Relaxed structures: Bi2Sb2SeTe5

Sheets with different numbers of (100) layers were taken from layered Bi2Sb2SeTe5, stacked as in the bulk. Indices refer to the conventional cell of the ordered crystal (C2/m). Each sheet stands free in vacuum, and its atoms and in-plane lattice relaxed.

Bi2Sb2SeTe5 (C2/m), relaxed in PBE+D3(BJ) (VASP):
{"group": "C2/m", "cell": {"a": 20.049, "b": 4.283, "c": 7.427, "beta": 97.23}, "sites": [["Bi", "4i", 0.0941, 0.5, 0.1889], ["Sb", "4i", 0.0969, 0, 0.7033], ["Se", "2a", 0, 0, 0], ["Te", "2d", 0, 0.5, 0.5], ["Te", "4i", 0.1805, 0, 0.4005], ["Te", "4i", 0.1861, 0.5, 0.887]]}

A sheet of Bi2Sb2SeTe5 (C2/m), 1 layer, relaxed in PBE+D3(BJ) (VASP):
10
Lattice="4.2507 0 0 0 7.3756 0 0 0 20.4004" pbc="T T F"
Te 2.125 6.07 6.478
Te 0 2.503 6.576
Bi 2.125 1.154 8.308
Sb 0 4.939 8.251
Se 0 0 10.2
Te 2.125 3.688 10.2
Sb 0 2.437 12.149
Bi 2.125 6.221 12.093
Te 0 4.873 13.824
Te 2.125 1.306 13.922

A sheet of Bi2Sb2SeTe5 (C2/m), 2 layers, relaxed in PBE+D3(BJ) (VASP):
20
Lattice="4.2658 0 0 0 7.396 0 0 0 30.3464" pbc="T T F"
Te 2.133 6.08 6.461
Te 0 2.508 6.552
Sb 0 4.95 8.224
Bi 2.133 1.157 8.275
Te 2.133 3.69 10.169
Se 0 7.394 10.161
Bi 2.133 6.236 12.042
Sb 0 2.438 12.103
Te 0 4.888 13.773
Te 2.133 1.3 13.886
Te 0 7.357 16.46
Te 2.133 3.769 16.573
Sb 2.133 6.219 18.244
Bi 0 2.421 18.304
Se 2.133 1.264 20.185
Te 0 4.967 20.177
Bi 0 0.104 22.071
Sb 2.133 3.707 22.123
Te 2.133 6.149 23.794
Te 0 2.578 23.886
